Relaxed structures: Ni6AgCu

In Ni6AgCu, a fraction x of the Ag atoms was replaced by Al. Every composition used one cell of 16 atoms with 2 of these sites, and the atoms and the lattice relaxed.

Ni6AgCu (P-1), spin-polarized, relaxed in r2SCAN:
{"group": "P-1", "cell": {"a": 3.568, "b": 4.369, "c": 6.72, "alpha": 89.95, "beta": 74.64, "gamma": 65.92}, "sites": [["Ag", "1a", 0, 0, 0], ["Cu", "1h", 0.5, 0.5, 0.5], ["Ni", "2i", 0.1306, 0.1228, 0.6161], ["Ni", "2i", 0.2367, 0.2651, 0.2614], ["Ni", "2i", 0.3823, 0.3734, 0.8621]]}

Ni6AgCu (started in P-1), spin-polarized, relaxed in PBEsol (doubtful: it relaxed to a cell whose proportions differ from the given one's by over 8%):
{"group": "C2/m", "cell": {"a": 7.946, "b": 3.546, "c": 7.142, "beta": 116.39}, "sites": [["Ag", "2a", 0, 0, 0], ["Cu", "2c", 0, 0, 0.5], ["Ni", "4i", 0.0015, 0.5, 0.7391], ["Ni", "4i", 0.2447, 0, 0.8628], ["Ni", "4i", 0.2469, 0.5, 0.6167]]}

Ni6AlCu (C2/m), spin-polarized, relaxed in r2SCAN:
{"group": "C2/m", "cell": {"a": 7.781, "b": 3.542, "c": 7.09, "beta": 117.1}, "sites": [["Al", "2a", 0, 0, 0], ["Cu", "2c", 0, 0, 0.5], ["Ni", "4i", 0.0005, 0.5, 0.748], ["Ni", "4i", 0.2494, 0, 0.3758], ["Ni", "4i", 0.2496, 0.5, 0.1262]]}

Ni6AlCu (started in C2/m), spin-polarized, relaxed in PBEsol (doubtful: it relaxed to a cell whose proportions differ from the given one's by over 8%):
{"group": "P-1", "cell": {"a": 3.528, "b": 4.265, "c": 6.56, "alpha": 78.01, "beta": 74.4, "gamma": 65.58}, "sites": [["Al", "1a", 0, 0, 0], ["Cu", "1g", 0, 0.5, 0.5], ["Ni", "2i", 0.2497, 0.8768, 0.6238], ["Ni", "2i", 0.2501, 0.3728, 0.127], ["Ni", "2i", 0.499, 0.2537, 0.7483]]}
